Relaxed structures: HfTi3C2N2

In HfTi3C2N2, one Ti atom in 12 (next to 4 C and 2 N) was replaced by Mo, Ru or Sn. All runs used one cell of 32 atoms, in which the atoms and the lattice relaxed.

Mo substituting for Ti (next to 4 C and 2 N) in HfTi3C2N2 (P4/mmm), 1 in 12, relaxed in r2SCAN (VASP):
{"group": "I4/mmm", "cell": {"a": 8.781, "c": 8.691}, "sites": [["C", "8i", 0, 0.2497, 0], ["C", "8j", 0, 0.2542, 0.5], ["Hf", "8h", 0.25, 0.25, 0.5], ["Mo", "2b", 0, 0, 0.5], ["N", "4d", 0, 0.5, 0.25], ["N", "4e", 0, 0, 0.2445], ["N", "8f", 0.25, 0.25, 0.25], ["Ti", "2a", 0, 0, 0], ["Ti", "4c", 0, 0.5, 0], ["Ti", "16n", 0, 0.2468, 0.252]]}

Mo substituting for Ti (next to 4 C and 2 N) in HfTi3C2N2 (P4/mmm), 1 in 12, relaxed in PBEsol (VASP):
{"group": "I4/mmm", "cell": {"a": 8.713, "c": 8.635}, "sites": [["C", "8i", 0, 0.2499, 0], ["C", "8j", 0, 0.2534, 0.5], ["Hf", "8h", 0.25, 0.25, 0.5], ["Mo", "2b", 0, 0, 0.5], ["N", "4d", 0, 0.5, 0.25], ["N", "4e", 0, 0, 0.2456], ["N", "8f", 0.25, 0.25, 0.25], ["Ti", "2a", 0, 0, 0], ["Ti", "4c", 0, 0.5, 0], ["Ti", "16n", 0, 0.2474, 0.2514]]}

Ru substituting for Ti (next to 4 C and 2 N) in HfTi3C2N2 (P4/mmm), 1 in 12, relaxed in r2SCAN (VASP):
{"group": "I4/mmm", "cell": {"a": 8.765, "c": 8.701}, "sites": [["C", "8i", 0, 0.2493, 0], ["C", "8j", 0, 0.2555, 0.5], ["Hf", "8h", 0.2491, 0.2491, 0.5], ["N", "4d", 0, 0.5, 0.25], ["N", "4e", 0, 0, 0.2457], ["N", "8f", 0.25, 0.25, 0.25], ["Ru", "2b", 0, 0, 0.5], ["Ti", "2a", 0, 0, 0], ["Ti", "4c", 0, 0.5, 0], ["Ti", "16n", 0, 0.2488, 0.2506]]}

Ru substituting for Ti (next to 4 C and 2 N) in HfTi3C2N2 (P4/mmm), 1 in 12, relaxed in PBEsol (VASP):
{"group": "I4/mmm", "cell": {"a": 8.696, "c": 8.645}, "sites": [["C", "8i", 0, 0.2494, 0], ["C", "8j", 0, 0.2544, 0.5], ["Hf", "8h", 0.2492, 0.2492, 0.5], ["N", "4d", 0, 0.5, 0.25], ["N", "4e", 0, 0, 0.2469], ["N", "8f", 0.25, 0.25, 0.25], ["Ru", "2b", 0, 0, 0.5], ["Ti", "2a", 0, 0, 0], ["Ti", "4c", 0, 0.5, 0], ["Ti", "16n", 0, 0.2492, 0.2502]]}

Sn substituting for Ti (next to 4 C and 2 N) in HfTi3C2N2 (P4/mmm), 1 in 12, relaxed in r2SCAN (VASP):
{"group": "I4/mmm", "cell": {"a": 8.836, "c": 8.741}, "sites": [["C", "8i", 0, 0.2488, 0], ["C", "8j", 0, 0.2555, 0.5], ["Hf", "8h", 0.2498, 0.2498, 0], ["N", "4d", 0, 0.5, 0.25], ["N", "4e", 0, 0, 0.244], ["N", "8f", 0.25, 0.25, 0.25], ["Sn", "2b", 0, 0, 0.5], ["Ti", "2a", 0, 0, 0], ["Ti", "4c", 0, 0.5, 0], ["Ti", "16n", 0, 0.2566, 0.2458]]}

Sn substituting for Ti (next to 4 C and 2 N) in HfTi3C2N2 (P4/mmm), 1 in 12, relaxed in PBEsol (VASP):
{"group": "I4/mmm", "cell": {"a": 8.771, "c": 8.689}, "sites": [["C", "8i", 0, 0.2487, 0], ["C", "8j", 0, 0.2563, 0.5], ["Hf", "8h", 0.2497, 0.2497, 0], ["N", "4d", 0, 0.5, 0.25], ["N", "4e", 0, 0, 0.2433], ["N", "8f", 0.25, 0.25, 0.25], ["Sn", "2b", 0, 0, 0.5], ["Ti", "2a", 0, 0, 0], ["Ti", "4c", 0, 0.5, 0], ["Ti", "16n", 0, 0.2566, 0.2459]]}
